Crystal record: Sn3NiTe4 (R3m)

This crystal was built from Pt3NiTe4 (R3m; itself made from PtTe by substitution) by replacing Pt by Sn.

How was it computed?
VASP relaxed the cell in rev-vdW-DF2, with PBE PAW potentials (Ni, Sn_d, Te), a 450 eV cutoff, Gaussian smearing of 0.1 eV.

Computing times, on virtual CPUs of a shared server
Method | k-points | One run
rev-vdW-DF2 (VASP) | 11×11×11 | 4.6 min on 16 CPUs
One run is the wall time to compute the 8-atom cell from scratch, at fixed geometry with those k-points, plus any analysis of its bands, orbitals and charges, which differs between methods.

The density of states is a broadened average over interpolated bands, and can be 20% or more from the value at the Fermi level itself. The properties listed below are for a state with no moment on Ni.

Where are the atoms?
The crystal is trigonal, R3m (No. 160, hexagonal axes), with a = 4.125 Å, c = 46.968 Å. Its sites are Ni 3a (0, 0, 0.6912); Te 3a (0, 0, 0.4373), 3a (0, 0, 0.0430), 3a (0, 0, 0.9504), 3a (0, 0, 0.5589); Sn 3a (0, 0, 0.3231), 3a (0, 0, 0.1894), 3a (0, 0, 0.8068).

What does the calculation predict?
Property | rev-vdW-DF2
Formation energy (eV/atom) | −0.147
Volume per atom (Å³) | 28.84
Density of states at E_F (states/eV per atom) | 0.56

It has no band gap in rev-vdW-DF2, and the states at the Fermi level are mainly Ni d and Te p.